Computed properties of YRu2RhSi2 (Cmmm)

The starting structure is that of YRu3Si2 (P6/mmm), with 1/3 of the Ru replaced by Rh in one ordered arrangement.

GPAW relaxed the cell in PBEsol, with GPAW's PBE PAW data sets, plane waves to 550 eV, Gaussian smearing of 0.1 eV. A copy was also relaxed with the machine-learned potential PET-OMat-S.

Computing times, on virtual CPUs of a shared server
Method | k-points | One run
PBEsol (GPAW) | 8×8×11 | 2.2 min on 6 CPUs
PET-OMat-S | n/a | under 1 s on 1 CPU
One run is the wall time to compute the 6-atom cell from scratch, at fixed geometry with those k-points, plus any analysis of its bands, orbitals and charges, which differs between methods.

A machine-learned potential finds that this structure, once disturbed, distorts and gains at least 20 meV per atom. The density of states is a broadened average over interpolated bands, and can be 20% or more from the value at the Fermi level itself.

Method | Formation energy (eV/atom) | Volume per atom (Å³) | Bulk modulus (GPa) | Density of states at E_F (states/eV per atom)
PBEsol | −0.796 | 15.76 | n/a | 0.66
PET-OMat-S | −0.777 | 16.19 | 179 | n/a

It has no band gap in PBEsol.

At 0 K, PET-OMat-S finds it unstable, with imaginary vibration in a supercell of 48 atoms (down to 91i cm⁻¹).

The crystal is orthorhombic (Cmmm). Its primitive cell in JSON:
{"lattice_angstrom": [[2.7665, 0.0, 4.7436], [2.7665, 0.0, -4.7436], [0.0, 3.6035, 0.0]], "species": ["Si", "Si", "Y", "Ru", "Ru", "Rh"], "fractional": [[0.6693, 0.3307, 0.0], [0.3307, 0.6693, 0.0], [0.0, 0.0, 0.0], [0.5, 0.0, 0.5], [0.0, 0.5, 0.5], [0.5, 0.5, 0.5]]}